Relaxed structures: Pt3Cd

In Pt3Cd, one Cd atom in 8 was replaced by Ga, As or Pb. All runs used one cell of 32 atoms, in which the atoms and the lattice relaxed.

Ga substituting for Cd in Pt3Cd (Pm-3m), 1 in 8, relaxed in r2SCAN (VASP):
{"group": "Pm-3m", "cell": {"a": 7.998}, "sites": [["Cd", "1b", 0.5, 0.5, 0.5], ["Cd", "3c", 0, 0.5, 0.5], ["Cd", "3d", 0, 0, 0.5], ["Ga", "1a", 0, 0, 0], ["Pt", "12i", 0, 0.2454, 0.2454], ["Pt", "12j", 0.2496, 0.2496, 0.5]]}

Ga substituting for Cd in Pt3Cd (Pm-3m), 1 in 8, relaxed in PBEsol (VASP):
{"group": "Pm-3m", "cell": {"a": 7.941}, "sites": [["Cd", "1b", 0.5, 0.5, 0.5], ["Cd", "3c", 0, 0.5, 0.5], ["Cd", "3d", 0, 0, 0.5], ["Ga", "1a", 0, 0, 0], ["Pt", "12i", 0, 0.2458, 0.2458], ["Pt", "12j", 0.2496, 0.2496, 0.5]]}

As substituting for Cd in Pt3Cd (Pm-3m), 1 in 8, relaxed in r2SCAN (VASP):
{"group": "Pm-3m", "cell": {"a": 8.008}, "sites": [["As", "1a", 0, 0, 0], ["Cd", "1b", 0.5, 0.5, 0.5], ["Cd", "3c", 0, 0.5, 0.5], ["Cd", "3d", 0, 0, 0.5], ["Pt", "12i", 0, 0.2478, 0.2478], ["Pt", "12j", 0.2496, 0.2496, 0.5]]}

As substituting for Cd in Pt3Cd (Pm-3m), 1 in 8, relaxed in PBEsol (VASP):
{"group": "Pm-3m", "cell": {"a": 7.95}, "sites": [["As", "1a", 0, 0, 0], ["Cd", "1b", 0.5, 0.5, 0.5], ["Cd", "3c", 0, 0.5, 0.5], ["Cd", "3d", 0, 0, 0.5], ["Pt", "12i", 0, 0.248, 0.248], ["Pt", "12j", 0.2495, 0.2495, 0.5]]}

Pb substituting for Cd in Pt3Cd (Pm-3m), 1 in 8, relaxed in r2SCAN (VASP):
{"group": "Pm-3m", "cell": {"a": 8.044}, "sites": [["Cd", "1b", 0.5, 0.5, 0.5], ["Cd", "3c", 0, 0.5, 0.5], ["Cd", "3d", 0, 0, 0.5], ["Pb", "1a", 0, 0, 0], ["Pt", "12i", 0, 0.2522, 0.2522], ["Pt", "12j", 0.2509, 0.2509, 0.5]]}

Pb substituting for Cd in Pt3Cd (Pm-3m), 1 in 8, relaxed in PBEsol (VASP):
{"group": "Pm-3m", "cell": {"a": 7.985}, "sites": [["Cd", "1b", 0.5, 0.5, 0.5], ["Cd", "3c", 0, 0.5, 0.5], ["Cd", "3d", 0, 0, 0.5], ["Pb", "1a", 0, 0, 0], ["Pt", "12i", 0, 0.2522, 0.2522], ["Pt", "12j", 0.2508, 0.2508, 0.5]]}
